Relaxed structures: Ga3PAs2

The P and As atoms of Ga3PAs2 were arranged in different patterns on the sites that they share. All patterns used one cell of 12 atoms with 6 of these sites, and the atoms and the lattice relaxed.

Ga3PAs2 (Cc), relaxed in r2SCAN (VASP):
{"group": "Cc", "cell": {"a": 6.847, "b": 11.863, "c": 6.846, "beta": 109.44}, "sites": [["As", "4a", 0.2916, 0.416, 0.1247], ["As", "4a", 0.2924, 0.2485, 0.6249], ["Ga", "4a", 0.4113, 0.0789, 0.4934], ["Ga", "4a", 0.4146, 0.2449, 0.003], ["Ga", "4a", 0.4252, "5/12", 0.5033], ["P", "4a", 0.2919, 0.0819, 0.125]]}

Ga3PAs2 (Cm), Imm2 order, relaxed in r2SCAN (VASP):
{"group": "Cm", "cell": {"a": 6.85, "b": 11.862, "c": 3.955, "beta": 125.26}, "sites": [["As", "4b", 0.0836, 0.334, 0.2501], ["Ga", "2a", 0.3228, 0, 0.9891], ["Ga", "4b", 0.3395, 0.3378, 0.006], ["P", "2a", 0.0847, 0, 0.251]]}
